Relaxed structures: In4As3Sb

In In4As3Sb, every As atom was replaced by N or P. Each began in the structure of In4As3Sb, and the atoms and the lattice relaxed within its symmetry.

In4As3Sb (Pmm2), relaxed in rVV10 (VASP):
{"group": "Pmm2", "cell": {"a": 4.49, "b": 8.99, "c": 6.306}, "sites": [["As", "1c", 0.5, 0, 0.4999], ["As", "2g", 0, 0.2425, 0.9996], ["In", "1a", 0, 0, 0.7418], ["In", "1b", 0, 0.5, 0.7758], ["In", "2h", 0.5, 0.238, 0.242], ["Sb", "1d", 0.5, 0.5, 0.4993]]}

In4As3Sb (Pmm2), relaxed in MS-PBEl (VASP):
{"group": "Pmm2", "cell": {"a": 4.434, "b": 8.868, "c": 6.225}, "sites": [["As", "1c", 0.5, 0, 0.4996], ["As", "2g", 0, 0.243, 0.9997], ["In", "1a", 0, 0, 0.7422], ["In", "1b", 0, 0.5, 0.7748], ["In", "2h", 0.5, 0.2388, 0.2421], ["Sb", "1d", 0.5, 0.5, 0.4997]]}

In4N3Sb (Pmm2), relaxed in r2SCAN (our DFT code):
{"group": "Pmm2", "cell": {"a": 3.547, "b": 7.977, "c": 5.405}, "sites": [["In", "1a", 0, 0, 0.7246], ["In", "1b", 0, 0.5, 0.9058], ["In", "2h", 0.5, 0.199, 0.2154], ["N", "1c", 0.5, 0, 0.4877], ["N", "2g", 0, 0.2146, 0.9861], ["Sb", "1d", 0.5, 0.5, 0.479]]}

In4N3Sb (Pmm2), relaxed in PBEsol (our DFT code):
{"group": "Pmm2", "cell": {"a": 3.52, "b": 7.97, "c": 5.385}, "sites": [["In", "1a", 0, 0, 0.7247], ["In", "1b", 0, 0.5, 0.9103], ["In", "2h", 0.5, 0.1987, 0.2154], ["N", "1c", 0.5, 0, 0.4874], ["N", "2g", 0, 0.2146, 0.9845], ["Sb", "1d", 0.5, 0.5, 0.4778]]}

In4N3Sb (Pmm2), relaxed in rVV10 (VASP):
{"group": "Pmm2", "cell": {"a": 3.603, "b": 8.118, "c": 5.511}, "sites": [["In", "1a", 0, 0, 0.7247], ["In", "1b", 0, 0.5, 0.9033], ["In", "2h", 0.5, 0.1987, 0.2162], ["N", "1c", 0.5, 0, 0.4884], ["N", "2g", 0, 0.2141, 0.9866], ["Sb", "1d", 0.5, 0.5, 0.4781]]}

In4N3Sb (Pmm2), relaxed in MS-PBEl (VASP):
{"group": "Pmm2", "cell": {"a": 3.548, "b": 8.051, "c": 5.433}, "sites": [["In", "1a", 0, 0, 0.7259], ["In", "1b", 0, 0.5, 0.9091], ["In", "2h", 0.5, 0.1994, 0.2159], ["N", "1c", 0.5, 0, 0.4871], ["N", "2g", 0, 0.215, 0.9845], ["Sb", "1d", 0.5, 0.5, 0.477]]}

In4N3Sb (Pmm2), relaxed in r2SCAN+SOC (our DFT code):
{"group": "Pmm2", "cell": {"a": 3.552, "b": 7.968, "c": 5.401}, "sites": [["In", "1a", 0, 0, 0.7246], ["In", "1b", 0, 0.5, 0.9045], ["In", "2h", 0.5, 0.1992, 0.2154], ["N", "1c", 0.5, 0, 0.488], ["N", "2g", 0, 0.2149, 0.9864], ["Sb", "1d", 0.5, 0.5, 0.4794]]}

In4N3Sb (Pmm2), relaxed in HSE06 (our DFT code):
{"group": "Pmm2", "cell": {"a": 3.524, "b": 7.988, "c": 5.387}, "sites": [["In", "1a", 0, 0, 0.7249], ["In", "1b", 0, 0.5, 0.9093], ["In", "2h", 0.5, 0.1984, 0.215], ["N", "1c", 0.5, 0, 0.4869], ["N", "2g", 0, 0.2139, 0.986], ["Sb", "1d", 0.5, 0.5, 0.477]]}

In4P3Sb (Pmm2), relaxed in rVV10 (VASP):
{"group": "Pmm2", "cell": {"a": 4.345, "b": 8.722, "c": 6.136}, "sites": [["In", "1a", 0, 0, 0.7379], ["In", "1b", 0, 0.5, 0.7902], ["In", "2h", 0.5, 0.2314, 0.2376], ["P", "1c", 0.5, 0, 0.5], ["P", "2g", 0, 0.2385, 0.9992], ["Sb", "1d", 0.5, 0.5, 0.4983]]}

In4P3Sb (Pmm2), relaxed in MS-PBEl (VASP):
{"group": "Pmm2", "cell": {"a": 4.302, "b": 8.636, "c": 6.093}, "sites": [["In", "1a", 0, 0, 0.74], ["In", "1b", 0, 0.5, 0.7855], ["In", "2h", 0.5, 0.2326, 0.239], ["P", "1c", 0.5, 0, 0.5002], ["P", "2g", 0, 0.2396, 0.9992], ["Sb", "1d", 0.5, 0.5, 0.4979]]}

In4P3Sb (Pmm2), relaxed in r2SCAN+SOC (our DFT code):
{"group": "Pmm2", "cell": {"a": 4.291, "b": 8.59, "c": 6.043}, "sites": [["In", "1a", 0, 0, 0.7383], ["In", "1b", 0, 0.5, 0.788], ["In", "2h", 0.5, 0.2323, 0.2377], ["P", "1c", 0.5, 0, 0.5002], ["P", "2g", 0, 0.2389, 0.9995], ["Sb", "1d", 0.5, 0.5, 0.4991]]}

In4P3Sb (Pmm2), held on the lattice of In4As3Sb, relaxed in r2SCAN (our DFT code):
{"group": "Pmm2", "cell": {"a": 4.403, "b": 8.819, "c": 6.208}, "sites": [["In", "1a", 0, 0, 0.7394], ["In", "1b", 0, 0.5, 0.7868], ["In", "2h", 0.5, 0.2322, 0.2382], ["P", "1c", 0.5, 0, 0.4989], ["P", "2g", 0, 0.2395, 0.9996], ["Sb", "1d", 0.5, 0.5, 0.4993]]}

In4P3Sb (Pmm2), held on the lattice of In4As3Sb, relaxed in PBEsol (our DFT code):
{"group": "Pmm2", "cell": {"a": 4.387, "b": 8.786, "c": 6.172}, "sites": [["In", "1a", 0, 0, 0.7393], ["In", "1b", 0, 0.5, 0.7872], ["In", "2h", 0.5, 0.232, 0.238], ["P", "1c", 0.5, 0, 0.4992], ["P", "2g", 0, 0.2396, 0.9996], ["Sb", "1d", 0.5, 0.5, 0.4991]]}

In4P3Sb (Pmm2), held on the lattice of In4As3Sb, relaxed in rVV10 (VASP):
{"group": "Pmm2", "cell": {"a": 4.49, "b": 8.99, "c": 6.306}, "sites": [["In", "1a", 0, 0, 0.739], ["In", "1b", 0, 0.5, 0.7876], ["In", "2h", 0.5, 0.2315, 0.2381], ["P", "1c", 0.5, 0, 0.4987], ["P", "2g", 0, 0.2393, 0.9996], ["Sb", "1d", 0.5, 0.5, 0.4993]]}

In4P3Sb (Pmm2), held on the lattice of In4As3Sb, relaxed in MS-PBEl (VASP):
{"group": "Pmm2", "cell": {"a": 4.434, "b": 8.869, "c": 6.225}, "sites": [["In", "1a", 0, 0, 0.7405], ["In", "1b", 0, 0.5, 0.7843], ["In", "2h", 0.5, 0.2322, 0.2389], ["P", "1c", 0.5, 0, 0.4994], ["P", "2g", 0, 0.2401, 0.9997], ["Sb", "1d", 0.5, 0.5, 0.4987]]}

In4P3Sb (Pmm2), held on the lattice of In4As3Sb, relaxed in r2SCAN+SOC (our DFT code):
{"group": "Pmm2", "cell": {"a": 4.404, "b": 8.816, "c": 6.203}, "sites": [["In", "1a", 0, 0, 0.7394], ["In", "1b", 0, 0.5, 0.7868], ["In", "2h", 0.5, 0.2321, 0.2382], ["P", "1c", 0.5, 0, 0.499], ["P", "2g", 0, 0.2395, 0.9996], ["Sb", "1d", 0.5, 0.5, 0.4994]]}

In4P3Sb (Pmm2), held on the lattice of In4As3Sb, relaxed in HSE06 (our DFT code):
{"group": "Pmm2", "cell": {"a": 4.404, "b": 8.807, "c": 6.199}, "sites": [["In", "1a", 0, 0, 0.7398], ["In", "1b", 0, 0.5, 0.7853], ["In", "2h", 0.5, 0.2325, 0.2383], ["P", "1c", 0.5, 0, 0.499], ["P", "2g", 0, 0.2398, 0.9998], ["Sb", "1d", 0.5, 0.5, 0.4999]]}
